Relaxed structures: CaInGe

The amount of Ta in CaInGe was varied, by putting it in place of one Ca atom (next to 6 Ge) in cells of 48 and 12 atoms. In each cell the atoms and the lattice relaxed.

CaInGe (P63/mmc), relaxed in LDA (GPAW):
{"group": "P6_3/mmc", "cell": {"a": 4.409, "c": 16.702}, "sites": [["Ca", "2a", 0, 0, 0], ["Ca", "2b", 0, 0, 0.25], ["Ge", "4f", "1/3", "2/3", 0.6016], ["In", "4f", "1/3", "2/3", 0.151]]}

CaInGe (P63/mmc), relaxed in r2SCAN+SOC (our DFT code):
{"group": "P6_3/mmc", "cell": {"a": 4.462, "c": 17.585}, "sites": [["Ca", "2a", 0, 0, 0], ["Ca", "2b", 0, 0, 0.25], ["Ge", "4f", "1/3", "2/3", 0.6028], ["In", "4f", "1/3", "2/3", 0.1515]]}

CaInGe (P63/mmc), relaxed in HSE06 (our DFT code):
{"group": "P6_3/mmc", "cell": {"a": 4.482, "c": 17.541}, "sites": [["Ca", "2a", 0, 0, 0], ["Ca", "2b", 0, 0, 0.25], ["Ge", "4f", "1/3", "2/3", 0.6034], ["In", "4f", "1/3", "2/3", 0.1519]]}

CaInGe (P63/mmc), relaxed in HISS (our DFT code):
{"group": "P6_3/mmc", "cell": {"a": 4.451, "c": 17.693}, "sites": [["Ca", "2a", 0, 0, 0], ["Ca", "2b", 0, 0, 0.25], ["Ge", "4f", "1/3", "2/3", 0.6047], ["In", "4f", "1/3", "2/3", 0.152]]}

CaInGe (P63/mmc), relaxed in rev-vdW-DF2 (CP2K):
{"group": "P6_3/mmc", "cell": {"a": 4.546, "c": 17.289}, "sites": [["Ca", "2a", 0, 0, 0], ["Ca", "2b", 0, 0, 0.25], ["Ge", "4f", "1/3", "2/3", 0.5998], ["In", "4f", "1/3", "2/3", 0.1524]]}

Ta substituting for Ca (next to 6 Ge) in CaInGe (P63/mmc), 6.25% Ta, relaxed in r2SCAN (our DFT code):
{"group": "P-3m1", "cell": {"a": 8.834, "c": 17.857}, "sites": [["Ca", "1b", 0, 0, 0.5], ["Ca", "2c", 0, 0, 0.2453], ["Ca", "3e", 0, 0.5, 0], ["Ca", "3f", 0, 0.5, 0.5], ["Ca", "6i", 0.0239, 0.512, 0.7542], ["Ge", "2d", "1/3", "2/3", 0.0958], ["Ge", "2d", "1/3", "2/3", 0.4009], ["Ge", "6i", 0.1517, 0.3034, 0.911], ["Ge", "6i", 0.164, 0.328, 0.6036], ["In", "2d", "1/3", "2/3", 0.6375], ["In", "2d", "1/3", "2/3", 0.8741], ["In", "6i", 0.1692, 0.3384, 0.1489], ["In", "6i", 0.1695, 0.3391, 0.3472], ["Ta", "1a", 0, 0, 0]]}

Ta substituting for Ca (next to 6 Ge) in CaInGe (P63/mmc), 6.25% Ta, relaxed in PBEsol (our DFT code):
{"group": "P-3m1", "cell": {"a": 8.862, "c": 17.145}, "sites": [["Ca", "1b", 0, 0, 0.5], ["Ca", "2c", 0, 0, 0.2434], ["Ca", "3e", 0, 0.5, 0], ["Ca", "3f", 0, 0.5, 0.5], ["Ca", "6i", 0.0316, 0.5158, 0.7549], ["Ge", "2d", "1/3", "2/3", 0.0922], ["Ge", "2d", "1/3", "2/3", 0.4024], ["Ge", "6i", 0.151, 0.302, 0.9102], ["Ge", "6i", 0.163, 0.326, 0.604], ["In", "2d", "1/3", "2/3", 0.6339], ["In", "2d", "1/3", "2/3", 0.878], ["In", "6i", 0.1705, 0.3409, 0.3447], ["In", "6i", 0.1708, 0.3415, 0.1503], ["Ta", "1a", 0, 0, 0]]}

Ta substituting for Ca (next to 6 Ge) in CaInGe (P63/mmc), 6.25% Ta, relaxed in r2SCAN+SOC (our DFT code):
{"group": "P-3m1", "cell": {"a": 8.833, "c": 17.839}, "sites": [["Ca", "1b", 0, 0, 0.5], ["Ca", "2c", 0, 0, 0.2453], ["Ca", "3e", 0, 0.5, 0], ["Ca", "3f", 0, 0.5, 0.5], ["Ca", "6i", 0.0242, 0.5121, 0.7543], ["Ge", "2d", "1/3", "2/3", 0.0959], ["Ge", "2d", "1/3", "2/3", 0.4007], ["Ge", "6i", 0.1518, 0.3036, 0.9108], ["Ge", "6i", 0.1639, 0.3279, 0.6037], ["In", "2d", "1/3", "2/3", 0.6376], ["In", "2d", "1/3", "2/3", 0.8741], ["In", "6i", 0.1692, 0.3384, 0.149], ["In", "6i", 0.1695, 0.3391, 0.347], ["Ta", "1a", 0, 0, 0]]}

Ta substituting for Ca (next to 6 Ge) in CaInGe (P63/mmc), 6.25% Ta, relaxed in HSE06 (our DFT code):
{"group": "P-3m1", "cell": {"a": 8.867, "c": 17.824}, "sites": [["Ca", "1b", 0, 0, 0.5], ["Ca", "2c", 0, 0, 0.2438], ["Ca", "3e", 0, 0.5, 0], ["Ca", "3f", 0, 0.5, 0.5], ["Ca", "6i", 0.0305, 0.5153, 0.755], ["Ge", "2d", "1/3", "2/3", 0.0949], ["Ge", "2d", "1/3", "2/3", 0.4013], ["Ge", "6i", 0.1506, 0.3012, 0.9108], ["Ge", "6i", 0.1632, 0.3264, 0.6055], ["In", "2d", "1/3", "2/3", 0.6336], ["In", "2d", "1/3", "2/3", 0.8769], ["In", "6i", 0.1701, 0.3402, 0.149], ["In", "6i", 0.1706, 0.3412, 0.3455], ["Ta", "1a", 0, 0, 0]]}

Ta substituting for Ca (next to 6 Ge) in CaInGe (P63/mmc), 6.25% Ta, relaxed in rev-vdW-DF2 (CP2K):
{"group": "P-3m1", "cell": {"a": 9.01, "c": 17.5}, "sites": [["Ca", "1b", 0, 0, 0.5], ["Ca", "2c", 0, 0, 0.2438], ["Ca", "3e", 0, 0.5, 0], ["Ca", "3f", 0, 0.5, 0.5], ["Ca", "6i", 0.0304, 0.5152, 0.7543], ["Ge", "2d", "1/3", "2/3", 0.0912], ["Ge", "2d", "1/3", "2/3", 0.4029], ["Ge", "6i", 0.1498, 0.2996, 0.912], ["Ge", "6i", 0.1629, 0.3258, 0.6013], ["In", "2d", "1/3", "2/3", 0.6369], ["In", "2d", "1/3", "2/3", 0.8762], ["In", "6i", 0.1701, 0.3401, 0.3437], ["In", "6i", 0.1709, 0.3419, 0.152], ["Ta", "1a", 0, 0, 0]]}

Ta substituting for Ca (next to 6 Ge) in CaInGe (P63/mmc), 25% Ta, relaxed in r2SCAN (our DFT code) (doubtful):
12
Lattice="4.5378 0 0 -2.2689 3.9299 0 0 0 16.2162" pbc="T T T"
Ta 0 0 0
Ge 2.269 1.31 0.941
In 0 2.62 1.98
Ca 0 0 3.724
In 0 2.62 5.513
Ge 2.269 1.31 6.314
Ca 0 0 8.108
Ge 0 2.62 9.902
In 2.269 1.31 10.703
Ca 0 0 12.492
In 2.269 1.31 14.236
Ge 0 2.62 15.275

Ta substituting for Ca (next to 6 Ge) in CaInGe (P63/mmc), 25% Ta, relaxed in PBEsol (our DFT code):
12
Lattice="4.5672 0 0 -2.2836 3.9553 0 0 0 15.357" pbc="T T T"
Ta 0 0 0
Ge 2.284 1.318 0.961
In 0 2.637 1.898
Ca 0 0 3.537
In 0 2.637 5.234
Ge 2.284 1.318 5.992
Ca 0 0 7.679
Ge 0 2.637 9.365
In 2.284 1.318 10.123
Ca 0 0 11.82
In 2.284 1.318 13.459
Ge 0 2.637 14.396

Ta substituting for Ca (next to 6 Ge) in CaInGe (P63/mmc), 25% Ta, relaxed in LDA (GPAW) (doubtful: it relaxed to a cell whose proportions differ from the given one's by over 8%):
12
Lattice="4.5272 0 0 -2.2636 3.9207 0 0 0 14.9361" pbc="T T T"
Ta 0 0 0
Ge 2.264 1.307 0.988
In 0 2.614 1.85
Ca 0 0 3.442
In 0 2.614 5.092
Ge 2.264 1.307 5.824
Ca 0 0 7.468
Ge 0 2.614 9.112
In 2.264 1.307 9.844
Ca 0 0 11.494
In 2.264 1.307 13.086
Ge 0 2.614 13.948

Ta substituting for Ca (next to 6 Ge) in CaInGe (P63/mmc), 25% Ta, relaxed in r2SCAN+SOC (our DFT code) (doubtful: it relaxed to a cell whose proportions differ from the given one's by over 8%):
12
Lattice="4.3888 0 0 -2.1944 3.8009 0 0 0 17.7951" pbc="T T T"
Ta 0 0 0
Ge 2.194 1.267 1.023
In 0 2.534 2.262
Ca 0 0 4.278
In 0 2.534 6.242
Ge 2.194 1.267 7.07
Ca 0 0 8.898
Ge 0 2.534 10.725
In 2.194 1.267 11.553
Ca 0 0 13.518
In 2.194 1.267 15.533
Ge 0 2.534 16.772

Ta substituting for Ca (next to 6 Ge) in CaInGe (P63/mmc), 25% Ta, relaxed in HSE06 (our DFT code):
12
Lattice="4.5476 0 0 -2.2738 3.9383 0 0 0 16.3669" pbc="T T T"
Ta 0 0 0
Ge 2.274 1.313 0.872
In 0 2.626 2.004
Ca 0 0 3.776
In 0 2.626 5.579
Ge 2.274 1.313 6.374
Ca 0 0 8.183
Ge 0 2.626 9.992
In 2.274 1.313 10.788
Ca 0 0 12.591
In 2.274 1.313 14.363
Ge 0 2.626 15.495

Ta substituting for Ca (next to 6 Ge) in CaInGe (P63/mmc), 25% Ta, relaxed in HISS (our DFT code) (doubtful: it relaxed to a cell whose proportions differ from the given one's by over 8%):
12
Lattice="4.4189 0 0 -2.2094 3.8269 0 0 0 17.7798" pbc="T T T"
Ta 0 0 0
Ge 2.209 1.276 0.865
In 0 2.551 2.173
Ca 0 0 4.217
In 0 2.551 6.24
Ge 2.209 1.276 7.019
Ca 0 0 8.89
Ge 0 2.551 10.761
In 2.209 1.276 11.54
Ca 0 0 13.563
In 2.209 1.276 15.607
Ge 0 2.551 16.915

Ta substituting for Ca (next to 6 Ge) in CaInGe (P63/mmc), 25% Ta, relaxed in rev-vdW-DF2 (CP2K):
12
Lattice="4.6268 0 0 -2.3134 4.0069 0 0 0 15.8664" pbc="T T T"
Ta 0 0 0
Ge 2.313 1.336 0.952
In 0 2.671 2
Ca 0 0 3.66
In 0 2.671 5.381
Ge 2.313 1.336 6.235
Ca 0 0 7.933
Ge 0 2.671 9.632
In 2.313 1.336 10.485
Ca 0 0 12.206
In 2.313 1.336 13.866
Ge 0 2.671 14.914
